Trigonal ZrW3Se7Te from first principles

This crystal was derived from NbW3Se7Te (P3m1; itself made from WSe2 by substitution) by replacing Nb by Hf, then replacing Hf by Zr.

The geometry is from r2SCAN+D3(BJ) (our DFT code, 500 eV cutoff) under symmetry constraints. Values from the hybrid HSE06+D3(BJ) (our DFT code) and rVV10 (our DFT code) follow a separate relaxation.

Computing times, on virtual CPUs of a shared AMD EPYC server
Method | k-points | One run
r2SCAN+D3(BJ) (our DFT code) | 11×11×1 | 80 s on 1 CPU
rVV10 (our DFT code) | 11×11×1 | 59 s on 1 CPU
MS1 (VASP) | 11×11×1 | not given
HSE06+D3(BJ) (our DFT code) | 10×10×1 | 98 s on 6 CPUs
One run is the wall time to compute the 12-atom cell from scratch, at fixed geometry with those k-points, plus any analysis of its bands, orbitals and charges, which differs between methods.

HSE06+D3(BJ) (our DFT code): In tests on layered crystals, this functional made a layer's own lattice about 1% too small, and put the layers about 3% too close. HSE06+D3(BJ) tends to make a metal's bands too wide and its moments too large, so a GGA is often nearer to measurement. The density of states is a broadened average over interpolated bands, and can be 20% or more from the value at the Fermi level itself.

The crystal is trigonal (P3m1). Its primitive cell in extended XYZ format, in Å:
12
Lattice="3.4198 0 0 -1.7099 2.9617 0 0 0 26.2641" pbc="T T T"
Se 0 1.974 11.562
Se 1.71 0.987 5.141
Se 0 1.974 8.319
Se 1.71 0.987 1.637
Se 1.71 0.987 17.993
Se 0 1.974 21.138
Se 1.71 0.987 14.75
Zr 0 1.974 3.393
Te 0 1.974 24.598
W 1.71 0.987 9.942
W 1.71 0.987 22.738
W 0 1.974 16.373

Property | Method and value
Formation energy (eV/atom) | r2SCAN+D3(BJ) gives −0.684, HSE06+D3(BJ) gives −0.689, rVV10 gives −0.521
Volume per atom (Å³) | r2SCAN+D3(BJ) gives 22.17, HSE06+D3(BJ) gives 20.47, rVV10 gives 23.04
Bulk modulus (GPa) | rVV10 gives 47
Density of states within 0.4 eV of E_F (states/eV per atom) | r2SCAN+D3(BJ) gives 0.16, HSE06+D3(BJ) gives 0.12, rVV10 gives 0.21
Shear modulus (GPa) | rVV10 gives 25
Highest phonon at Γ (cm⁻¹) | r2SCAN+D3(BJ) gives 306, rVV10 gives 280

It has no band gap in r2SCAN+D3(BJ), and the states at the Fermi level are mainly Zr d, Se p and W d. It has none in HSE06+D3(BJ) either.

At 0 K, r2SCAN+D3(BJ) finds no imaginary vibration at the zone centre.